Magnetic moments of Sr3MnAlO6 (C2/c)

The starting structure is that of Sr3InNiO6 (R-3c), with Ni replaced by Mn, and In replaced by Al.

Method
VASP relaxed the atoms and the lattice in PBE+U, with PBE PAW potentials (O, Al, Mn_pv, Sr_sv), a 520 eV cutoff, Gaussian smearing of 0.05 eV, U = 3.9 eV on Mn d and 4×4×4 k-points along the computed cell's own vectors. r2SCAN was run once at that geometry, with no U, from the same starting spins. The spins are collinear and spin–orbit coupling is left out, so no moment has an orbital part. An atom's moment is the part within a sphere round it, so the atoms' moments needn't add up to the cell's. In a test, such moments on V to Ni lay typically 0.2 to 0.4 μB from measured ordered moments. In a test, a search of spin orders like the one below ended with antiparallel spins for three in four known antiferromagnets, and with parallel ones for seven in eight ferromagnets.

Computing times, on virtual CPUs of a shared server
Method | k-points | Work | Runs | Total CPU time
PBE+U (VASP) | 4×4×4 | 1 cell of 22 atoms, relaxed | 27 | 16 h
r2SCAN (VASP) | 4×4×4 | 1 cell of 22 atoms, fixed geometry | 1 | 97 min
A total includes any relaxation, mostly from another method's geometry, and further runs for band edges, spin states, other properties or references, whose cells and meshes can differ.

The PBE+U formation energy is against the pure elements, each relaxed by the same method but with no U on Mn. It includes the fitted corrections of Wang et al. (2021) that the Materials Project uses: −0.687 eV for each O and −1.668 eV for each Mn. In a test on known compounds, such values lay typically 0.05 eV per atom from measured enthalpies, and over 0.18 in one case of ten. It doesn't show whether the crystal is stable against other compounds.

Structure
The crystal is monoclinic, C2/c (No. 15), with a = 8.608 Å, b = 9.737 Å, c = 7.335 Å, β = 93.0°. These and the sites are of the conventional cell, and the computed one has 22 atoms.

Element | Site | Position | Spin moment in PBE+U (μB) | Spin moment in r2SCAN (μB)
O | 8f | 0.3180, 0.3221, 0.2938 | 0.04 | 0.06
O | 8f | 0.4125, 0.1086, 0.0859 | −0.02 | 0.00
O | 8f | 0.0844, 0.1430, 0.0837 | 0.00 | 0.02
Al | 4e | 0, 0.7342, 1/4 | 0.00 | 0.00
Mn | 4c | 1/4, 1/4, 0 | 3.79 | 3.66
Sr | 8f | 0.1778, 0.0631, 0.3975 | 0.00 | 0.00
Sr | 4e | 0, 0.3763, 1/4 | 0.00 | 0.00

Results
Net spin moment of the 22-atom cell: PBE+U gives 8.00 μB, r2SCAN gives 8.00 μB
Formation energy: PBE+U gives −2.928 eV/atom
Volume: PBE+U gives 13.95 Å³ per atom

In PBE+U the state given has parallel spins, and a gap at the computed k-points. Its spins started with sizes of 5 μB on Mn. The crystal was first relaxed from a start with parallel spins, and one other pattern of signs was then tried at that geometry. The first state was taken further. The other had antiparallel spins that cancel, and lay 64 meV per atom of Mn above it. An order that wasn't tried may lie lower. While the symmetry was kept, the lowest of these states had partly filled d levels and no gap. So it was relaxed again with no symmetry, which lets the d orbitals fill otherwise. That lowered it by 67 meV per atom, and gave the structure and values here. The orders weren't compared again. Any distortions of under 0.02 Å were then averaged out. The crystal started in the space group R-3c and ended in C2/c. That change may belong to this one state at 0 K, and need not be seen in a sample.